Relaxed structures: Ge3N4

A uniaxial stress strained Ge3N4 along [001]. Positive strain is tensile. The atoms and the rest of the lattice relaxed, so that the only stress is the imposed one.

Ge3N4 (Fd-3m), relaxed in PBEsol (GPAW):
{"group": "Fd-3m", "origin": 2, "cell": {"a": 8.248}, "sites": [["Ge", "8b", 0.125, 0.125, 0.625], ["Ge", "16c", 0, 0, 0], ["N", "32e", 0.0083, 0.0083, 0.2417]]}

Ge3N4 (Fd-3m), -1.5% uniaxial strain along [001], relaxed in PBEsol (GPAW):
{"group": "I4_1/amd", "origin": 2, "cell": {"a": 5.86, "c": 8.124}, "sites": [["Ge", "4a", 0, 0.25, 0.875], ["Ge", "8d", 0, 0, 0.5], ["N", "16h", 0, 0.0177, 0.2569]]}

Ge3N4 (Fd-3m), +1.5% uniaxial strain along [001], relaxed in PBEsol (GPAW):
{"group": "I4_1/amd", "origin": 2, "cell": {"a": 5.807, "c": 8.372}, "sites": [["Ge", "4a", 0, 0.25, 0.875], ["Ge", "8d", 0, 0, 0.5], ["N", "16h", 0, 0.0155, 0.2594]]}

Ge3N4 (Fd-3m), +3% uniaxial strain along [001], relaxed in PBEsol (GPAW):
{"group": "I4_1/amd", "origin": 2, "cell": {"a": 5.783, "c": 8.496}, "sites": [["Ge", "4a", 0, 0.25, 0.875], ["Ge", "8d", 0, 0, 0.5], ["N", "16h", 0, 0.0145, 0.2604]]}

Ge3N4 (Fd-3m), +3% uniaxial strain along [001], other dimensions held, relaxed in PBEsol (GPAW):
{"group": "I4_1/amd", "origin": 2, "cell": {"a": 5.832, "c": 8.496}, "sites": [["Ge", "4a", 0, 0.25, 0.875], ["Ge", "8d", 0, 0, 0.5], ["N", "16h", 0, 0.0155, 0.26]]}
